Relaxed structures: TiSi

Films of TiSi with (100) faces were cut to different thicknesses. Each has the bulk's composition, and bare surfaces. The in-plane lattice was held at the bulk's, and all atoms relaxed.

The (100) surface of TiSi (Pnma), 6.4 Å film, relaxed in LDA (VASP):
8
Lattice="3.5973 0 0 0 4.9314 0 0 0 18.4617" pbc="T T F"
Ti 0.899 1.884 6.847
Si 0.899 4.287 7.143
Si 2.698 0.641 7.946
Ti 2.698 3.051 8.745
Ti 0.899 0.585 9.717
Si 0.899 3.107 10.515
Si 2.698 1.822 11.318
Ti 2.698 4.349 11.615

The (100) surface of TiSi (Pnma), 9.6 Å film, relaxed in LDA (VASP):
12
Lattice="3.5973 0 0 0 4.9314 0 0 0 21.6653" pbc="T T F"
Ti 0.899 1.921 6.824
Si 0.899 4.325 7.147
Si 2.698 0.698 7.928
Ti 2.698 3.092 8.747
Ti 0.899 0.638 9.701
Si 0.899 3.177 10.543
Si 2.698 1.754 11.123
Ti 2.698 4.293 11.964
Ti 0.899 1.84 12.919
Si 0.899 4.234 13.737
Si 2.698 0.606 14.519
Ti 2.698 3.011 14.841

The (100) surface of TiSi (Pnma), 12.8 Å film, relaxed in LDA (VASP):
16
Lattice="3.5973 0 0 0 4.9314 0 0 0 24.869" pbc="T T F"
Ti 0.899 1.895 6.826
Si 0.899 4.296 7.158
Si 2.698 0.671 7.927
Ti 2.698 3.063 8.745
Ti 0.899 0.625 9.706
Si 0.899 3.165 10.537
Si 2.698 1.73 11.119
Ti 2.698 4.278 11.957
Ti 0.899 1.813 12.912
Si 0.899 4.196 13.75
Si 2.698 0.699 14.332
Ti 2.698 3.091 15.162
Ti 0.899 0.598 16.124
Si 0.899 3.137 16.942
Si 2.698 1.831 17.711
Ti 2.698 4.361 18.043
